Relaxed structures: CoPd

Biaxial strain was applied to CoPd in the (010) plane. Positive strain is tensile. The atoms and the rest of the lattice relaxed, so that the only stress is the imposed one.

CoPd (Pmmn), -0.75% biaxial strain in the (010) plane, spin-polarized, relaxed in PBEsol (VASP):
{"group": "Pmmn", "origin": 2, "cell": {"a": 2.617, "b": 3.586, "c": 5.384}, "sites": [["Co", "2a", 0.25, 0.25, 0.3927], ["Pd", "2a", 0.25, 0.25, 0.8578]]}

CoPd (Pmmn), +0.75% biaxial strain in the (010) plane, spin-polarized, relaxed in PBEsol (VASP):
{"group": "Pmmn", "origin": 2, "cell": {"a": 2.656, "b": 3.506, "c": 5.466}, "sites": [["Co", "2a", 0.25, 0.25, 0.3962], ["Pd", "2a", 0.25, 0.25, 0.8563]]}

CoPd (Pmmn), +1.5% biaxial strain in the (010) plane, spin-polarized, relaxed in PBEsol (VASP):
{"group": "Pmmn", "origin": 2, "cell": {"a": 2.676, "b": 3.466, "c": 5.506}, "sites": [["Co", "2a", 0.25, 0.25, 0.3979], ["Pd", "2a", 0.25, 0.25, 0.8556]]}

CoPd (Pmmn), +1.5% biaxial strain in the (010) plane, other dimensions held, spin-polarized, relaxed in PBEsol (VASP):
{"group": "Pmmn", "origin": 2, "cell": {"a": 2.676, "b": 3.545, "c": 5.506}, "sites": [["Co", "2a", 0.25, 0.25, 0.3967], ["Pd", "2a", 0.25, 0.25, 0.8561]]}
